Crystal record: AgCuAl2 (P63mc)

AgCuAl2 was derived from IrCuAl2 (P63mc; itself made from IrAl3 by substitution) by replacing Ir by Ag.

Structure relaxed by r2SCAN in our DFT code. Relaxed separately: the hybrid HSE06 (our DFT code), PBEsol (our DFT code) and the machine-learned potential MACE-MPA-0.

Computing times, on virtual CPUs of a shared AMD EPYC server
Method | k-points | One run
r2SCAN (our DFT code) | 10×10×5 | 73 s on 1 CPU
PBEsol (our DFT code) | 10×10×5 | 34 s on 1 CPU
LAK (VASP) | 10×10×5 | not given
TM (VASP) | 10×10×5 | not given
HSE12s (our DFT code) | 8×8×4 | 52 s on 4 CPUs
HSE06 (our DFT code) | 8×8×4 | 57 s on 4 CPUs
MACE-MPA-0 | n/a | under 1 s on 1 CPU
One run is the wall time to compute the 8-atom cell from scratch, at fixed geometry with those k-points, plus any analysis of its bands, orbitals and charges, which differs between methods.

HSE06 tends to make a metal's bands too wide and its moments too large, so a GGA is often nearer to measurement. The density of states is a broadened average over interpolated bands, and can be 20% or more from the value at the Fermi level itself.

Property | r2SCAN | HSE06 | PBEsol | MACE-MPA-0
Formation energy (eV/atom) | −0.053 | −0.059 | −0.090 | −0.050
Volume per atom (Å³) | 15.30 | 15.55 | 15.14 | 15.73
Bulk modulus (GPa) | n/a | n/a | 114 | 91
Density of states at E_F (states/eV per atom) | 0.21 | 0.21 | 0.24 | n/a
Highest phonon at Γ (cm⁻¹) | n/a | 305 | 317 | 293

It has no band gap in r2SCAN. It has none in HSE12s or HSE06 either.

At 0 K, PBEsol finds an imaginary vibration in a supercell of 256 atoms, which may only come from too few k-points, though HSE06 finds no imaginary vibration at the zone centre.

data_AgCuAl2
_symmetry_space_group_name_H-M 'P63mc'
_symmetry_Int_Tables_number 186
_cell_length_a 4.246
_cell_length_b 4.246
_cell_length_c 7.842
_cell_angle_alpha 90
_cell_angle_beta 90
_cell_angle_gamma 120
loop_
_atom_site_label
_atom_site_fract_x
_atom_site_fract_y
_atom_site_fract_z
Al1 0 0 0.3608
Al2 0.6667 0.3333 0.0505
Cu1 0.6667 0.3333 0.3799
Ag1 0.3333 0.6667 0.2088